Magnetic moments of RbK5NiBi5 (Pmmn)

The starting structure is that of K6ZnBi5 (Pmmn), with Zn replaced by Ni, and the K on one of its sites replaced by Rb.

Method
VASP relaxed the atoms and the lattice in PBE, with PBE PAW potentials (K_sv, Ni_pv, Rb_sv, Bi), a 520 eV cutoff, Gaussian smearing of 0.1 eV and 5×2×2 k-points along the computed cell's own vectors. The spins are collinear and spin–orbit coupling is left out, so no moment has an orbital part. An atom's moment is the part within a sphere round it, so the atoms' moments needn't add up to the cell's.

Computing times, on virtual CPUs of a shared Intel Xeon server
Method | k-points | Work | Runs | Total CPU time
PBE (VASP) | 5×2×2 | 1 cell of 24 atoms, relaxed | 4 | 6.9 h
A total includes any relaxation, mostly from another method's geometry, and further runs for band edges, spin states, other properties or references, whose cells and meshes can differ.

The PBE formation energy is against the pure elements, each relaxed by the same method, and has no fitted corrections. In a test on known compounds, such values lay typically 0.05 eV per atom from measured enthalpies, and over 0.18 in one case of ten. It doesn't show whether the crystal is stable against other compounds.

Structure
The crystal is orthorhombic (Pmmn). Its 24-atom cell in POSCAR format:
RbK5NiBi5
1.0
5.6259 0 0
0 14.813 0
0 0 12.1376
K Ni Rb Bi
10 2 2 10
Direct
0 0.8673 0.0445
0 0.1327 0.0445
0.5 0.6327 0.9555
0.5 0.3673 0.9555
0.5 0.7679 0.315
0.5 0.2321 0.315
0 0.7321 0.685
0 0.2679 0.685
0.5 0.5 0.2551
0 0 0.7449
0 0.5 0.0402
0.5 0 0.9598
0.5 0.5 0.609
0 0 0.391
0 0.3616 0.165
0 0.6384 0.165
0.5 0.1384 0.835
0.5 0.8616 0.835
0 0.3978 0.4143
0 0.6022 0.4143
0.5 0.1022 0.5857
0.5 0.8978 0.5857
0 0.5 0.8318
0.5 0 0.1682

Spin moments in μB, in the same order of atoms:
PBE: 0.00 0.00 0.00 0.00 0.00 0.00 0.00 0.00 0.00 0.00 0.00 0.00 0.00 0.00 0.00 0.00 0.00 0.00 0.00 0.00 0.00 0.00 0.00 0.00

Results
Property | Method and value
Net spin moment of the 24-atom cell | PBE gives 0.00 μB
Formation energy | PBE gives −0.283 eV/atom
Volume | PBE gives 42.15 Å³ per atom

In PBE the state given has no atom with a moment of 0.1 μB or more, and no gap or one of under 0.1 eV. Its spins started with sizes of 1.5 μB on Ni. The crystal was first relaxed from a start with parallel spins, and one other pattern of signs was then tried at that geometry. That ended with much the same moments as the first. An order that wasn't tried may lie lower. The relaxation kept the symmetry of the atoms and their starting spins. Any distortions of under 0.02 Å were then averaged out.